Ca2SnSiO6 (C2/m)

This crystal was modelled from CaSnO3 (Cmcm) by replacing 50% of the Sn by Si in an ordered pattern.

Method
The geometry is from HSE06 (our DFT code, 420 eV cutoff) under symmetry constraints. Values from r2SCAN (our DFT code) and the machine-learned potential MACE-MPA-0 follow a separate relaxation.

Computing times, on virtual CPUs of a shared AMD EPYC server
Method | k-points | One run
HSE06 (our DFT code) | 6×6×3 | 55 s on 2 CPUs
r2SCAN (our DFT code) | 9×9×4 | 88 s on 1 CPU
mBEEF (VASP) | 9×9×4 | not given
r2SCAN+D3(BJ)-ATM (our DFT code) | 9×9×4 | 40 s on 1 CPU
B3LYP (our DFT code) | 6×6×3 | 59 s on 2 CPUs
MACE-MPA-0 | n/a | under 1 s on 1 CPU
One run is the wall time to compute the 10-atom cell from scratch, at fixed geometry with those k-points, plus any analysis of its bands, orbitals and charges, which differs between methods. Semilocal runs correct the energies, forces and stresses of HSE06 (our DFT code) and B3LYP (our DFT code) for a coarse k-mesh, and a single run's time leaves them out.

A machine-learned potential finds that this structure, once disturbed, distorts and gains at least 85 meV per atom. The HSE06 k-mesh is coarse, which can put its gap about 0.05 eV off.

Structure
data_Ca2SnSiO6
_symmetry_space_group_name_H-M 'C2/m'
_symmetry_Int_Tables_number 12
_cell_length_a 10.101
_cell_length_b 2.968
_cell_length_c 7.166
_cell_angle_alpha 90
_cell_angle_beta 91.29
_cell_angle_gamma 90
loop_
_atom_site_label
_atom_site_fract_x
_atom_site_fract_y
_atom_site_fract_z
O1 0.0645 0 0.2269
O2 0.3645 0 0.4503
O3 0.385 0 0.051
Ca1 0.7416 0 0.2348
Si1 0 0 0
Sn1 0 0 0.5

Properties
Band gap (eV): HSE06 gives 4.81, r2SCAN gives 3.68
Formation energy (eV/atom): HSE06 gives −2.488, r2SCAN gives −2.678, MACE-MPA-0 gives −2.575
Volume per atom (Å³): HSE06 gives 10.74, r2SCAN gives 10.76, MACE-MPA-0 gives 11.16
Bulk modulus (GPa): HSE06 gives 173, r2SCAN gives 175, MACE-MPA-0 gives 151
Harmonic-mean electron mass (m_e): HSE06 gives 0.407, r2SCAN gives 0.424
Harmonic-mean hole mass (m_e): HSE06 gives 1.95, r2SCAN gives 2.09

In HSE06 the gap is indirect.

Stability
At 0 K, PBEsol in our DFT code finds it unstable, with imaginary vibration at the zone centre (down to 125i cm⁻¹).